PbSi6C3 (R3m)

PbSi6C3 was modelled from SnSi6C3 (R3m; itself made from Si by substitution) by replacing Sn by Pb.

VASP relaxed the cell in r2SCAN+rVV10, with PBE PAW potentials (C, Si, Pb_d), a 520 eV cutoff, Gaussian smearing of 0.1 eV.

Computing times, on virtual CPUs of a shared Intel Xeon server
Method | k-points | One run
r2SCAN+rVV10 (VASP) | 11×11×11 | 3.4 min on 12 CPUs
mBEEF (VASP) | 11×11×11 | 2.7 min on 6 CPUs
HSE06 (VASP) | 10×10×10 | 3.3 h on 16 CPUs
One run is the wall time to compute the 10-atom cell from scratch, at fixed geometry with those k-points, plus any analysis of its bands, orbitals and charges, which differs between methods. HSE06 (VASP) takes its exact exchange from every second k-point along each axis.

A machine-learned potential finds that this structure, once disturbed, distorts and gains at least 41 meV per atom. The formation energy's elemental references include diamond-cubic C. The density of states is a broadened average over interpolated bands, and can be 20% or more from the value at the Fermi level itself.

{"space_group": "R3m (No. 160, hexagonal axes)", "abc_angstrom": [3.156, 3.156, 51.671], "angles": [90, 90, 120], "sites": [["C", "3a", 0, 0, 0.3172], ["C", "3a", 0, 0, 0.4825], ["C", "3a", 0, 0, 0.6987], ["Si", "3a", 0, 0, 0.9713], ["Si", "3a", 0, 0, 0.925], ["Si", "3a", 0, 0, 0.1411], ["Si", "3a", 0, 0, 0.7348], ["Si", "3a", 0, 0, 0.0938], ["Si", "3a", 0, 0, 0.3532], ["Pb", "3a", 0, 0, 0.5324]]}

In r2SCAN+rVV10 it is unstable against its elements.

Property | r2SCAN+rVV10
Formation energy (eV/atom) | 0.195
Volume per atom (Å³) | 14.85
Density of states at E_F (states/eV per atom) | 0.14

It has no band gap in r2SCAN+rVV10. It has none in HSE06 either.